Mn3Co (Immm)

This crystal was built from Fe3Co (Immm) by replacing Fe by Mn.

Method
VASP relaxed the cell in r2SCAN, with PBE PAW potentials (Mn_pv, Co), a 500 eV cutoff, Gaussian smearing of 0.1 eV. A copy was also relaxed with PBEsol (VASP).

Computing times, on virtual CPUs of a shared Intel Xeon server
Method | k-points | One run
r2SCAN (VASP) | 14×14×14 | not given
PBEsol (VASP) | 14×14×14 | not given
PBEsol+DMFT (w2dynamics) | 12×12×12 | 20 min on 8 CPUs
One run is the wall time to compute the 4-atom cell from scratch, at fixed geometry with those k-points, plus any analysis of its bands, orbitals and charges, which differs between methods. DMFT's k-points and times are for primitive cells, which can have fewer atoms, and one run covers its bands and all the iterations of its loop.

r2SCAN tends to overstate a metal's moments. The formation energy's elemental references include antiferromagnetic fcc Mn. The Fermi velocity is from interpolated bands, which at times puts it 10 to 20% too low. The density of states is a broadened average over interpolated bands, and can be 20% or more from the value at the Fermi level itself. The spins were started parallel, and another order may lie lower.

Structure
data_Mn3Co
_symmetry_space_group_name_H-M 'Immm'
_symmetry_Int_Tables_number 71
_cell_length_a 2.989
_cell_length_b 4.266
_cell_length_c 8.628
_cell_angle_alpha 90
_cell_angle_beta 90
_cell_angle_gamma 90
loop_
_atom_site_label
_atom_site_fract_x
_atom_site_fract_y
_atom_site_fract_z
Mn1 0 0 0
Mn2 0 0.5 0.2234
Co1 0 0 0.5

Stability
In r2SCAN it is unstable against its elements.

Properties
Property | r2SCAN | PBEsol
Formation energy (eV/atom) | 0.036 | 0.117
Spin moment per atom (μB) | 3.13 | 1.27
Volume per atom (Å³) | 13.75 | 10.62
Density of states at E_F (states/eV per atom) | 0.69 | 1.63
Mean Fermi velocity (10⁵ m/s) | 3.3 | 1.9

It has no band gap in r2SCAN, and the states at the Fermi level are mainly Mn d and Co d. The machine-learned potential MACE-MPA-0 has no result, as it relaxes the crystal to another structure. Dynamical mean-field theory (PBEsol+DMFT in w2dynamics; U = 7.3 eV and J = 0.88 eV on Co d; U = 6 eV and J = 0.76 eV on Mn d) describes the paramagnet at 600 K. Such results depend on U and J. The paramagnet is a bad metal, in which d electrons of Mn scatter too strongly to form quasiparticles, so it has no mass enhancement. It has unscreened d moments of up to 3.6 μB.